Nb2Sn2S7Se (P3m1)

Nb2Sn2S7Se was built from Nb2W2S7Se (P3m1; itself made from WS2 by substitution) by replacing W by Sn.

How was it computed?
r2SCAN+D3(BJ): meta-GGA DFT (VASP), gave the structure
rev-vdW-DF2: plane-wave DFT (VASP), relaxed for itself
rVV10: plane-wave DFT (Quantum ESPRESSO), at the r2SCAN+D3(BJ) geometry

Computing times, on virtual CPUs of a shared Intel Xeon server
Method | k-points | One run
r2SCAN+D3(BJ) (VASP) | 12×12×2 | not given
r2SCAN+D3(BJ) (GPAW) | 12×12×2 | 6.6 min on 8 CPUs
rev-vdW-DF2 (VASP) | 12×12×2 | not given
rVV10 (Quantum ESPRESSO) | 12×12×2 | not given
r2SCAN+rVV10 (VASP) | 12×12×2 | not given
One run is the wall time to compute the 12-atom cell from scratch, at fixed geometry with those k-points, plus any analysis of its bands, orbitals and charges, which differs between methods.

A machine-learned potential finds that this structure, once disturbed, distorts and gains at least 119 meV per atom. The formation energy's elemental references include the S8 molecule. The density of states is a broadened average over interpolated bands, and can be 20% or more from the value at the Fermi level itself.

Where are the atoms?
Trigonal, P3m1 (No. 156), with a = 3.469 Å, c = 24.578 Å
S 1a (0, 0, 0.3105), 1b (1/3, 2/3, 0.0582), 1a (0, 0, 0.4417), 1b (1/3, 2/3, 0.1894), 1a (0, 0, 0.8150), 1b (1/3, 2/3, 0.5609), 1a (0, 0, 0.9379)
Se 1b (1/3, 2/3, 0.6895)
Nb 1a (0, 0, 0.6206), 1b (1/3, 2/3, 0.8766)
Sn 1a (0, 0, 0.1238), 1b (1/3, 2/3, 0.3760)

What does the calculation predict?
Formation energy (eV/atom): r2SCAN+D3(BJ) gives −0.704, rev-vdW-DF2 gives −0.651
Volume per atom (Å³): r2SCAN+D3(BJ) gives 21.34, rev-vdW-DF2 gives 21.13
Density of states within 0.4 eV of E_F (states/eV per atom): r2SCAN+D3(BJ) gives 0.45, rev-vdW-DF2 gives 0.53, rVV10 gives 0.51

It has no band gap in r2SCAN+D3(BJ), and the states at the Fermi level are mainly Nb d and S p.